Relaxed structures: NbTi3C2Si2

Biaxial strain was applied to NbTi3C2Si2 in the (010) plane. Positive strain is tensile. Indices refer to the conventional cell of the ordered crystal (Pmm2). The atoms and the rest of the lattice relaxed, so that the only stress is the imposed one.

NbTi3C2Si2 (Pmm2), -0.5% biaxial strain in the (010) plane, relaxed in PBEsol (VASP):
{"group": "Pmm2", "cell": {"a": 2.941, "b": 5.658, "c": 6.436}, "sites": [["C", "2h", 0.5, 0.2483, 0.8626], ["Nb", "1c", 0.5, 0, 0.6055], ["Si", "2g", 0, 0.2686, 0.3343], ["Ti", "1a", 0, 0, 0.9912], ["Ti", "1b", 0, 0.5, 0.9823], ["Ti", "1d", 0.5, 0.5, 0.6211]]}

NbTi3C2Si2 (Pmm2), +0.5% biaxial strain in the (010) plane, relaxed in PBEsol (VASP) (doubtful):
{"group": "Pmm2", "cell": {"a": 2.971, "b": 5.633, "c": 6.501}, "sites": [["C", "2h", 0.5, 0.2491, 0.8628], ["Nb", "1c", 0.5, 0, 0.6075], ["Si", "2g", 0, 0.267, 0.3347], ["Ti", "1a", 0, 0, 0.9883], ["Ti", "1b", 0, 0.5, 0.9821], ["Ti", "1d", 0.5, 0.5, 0.6212]]}

NbTi3C2Si2 (Pmm2), +1% biaxial strain in the (010) plane, relaxed in PBEsol (VASP) (doubtful):
{"group": "Pmm2", "cell": {"a": 2.985, "b": 5.62, "c": 6.533}, "sites": [["C", "2h", 0.5, 0.2494, 0.8629], ["Nb", "1c", 0.5, 0, 0.6084], ["Si", "2g", 0, 0.2662, 0.3348], ["Ti", "1a", 0, 0, 0.9869], ["Ti", "1b", 0, 0.5, 0.9819], ["Ti", "1d", 0.5, 0.5, 0.6213]]}

NbTi3C2Si2 (Pmm2), +1% biaxial strain in the (010) plane, other dimensions held, relaxed in PBEsol (VASP) (doubtful):
{"group": "Pmm2", "cell": {"a": 2.985, "b": 5.645, "c": 6.533}, "sites": [["C", "2h", 0.5, 0.2494, 0.8626], ["Nb", "1c", 0.5, 0, 0.6084], ["Si", "2g", 0, 0.2664, 0.335], ["Ti", "1a", 0, 0, 0.9867], ["Ti", "1b", 0, 0.5, 0.9821], ["Ti", "1d", 0.5, 0.5, 0.6216]]}
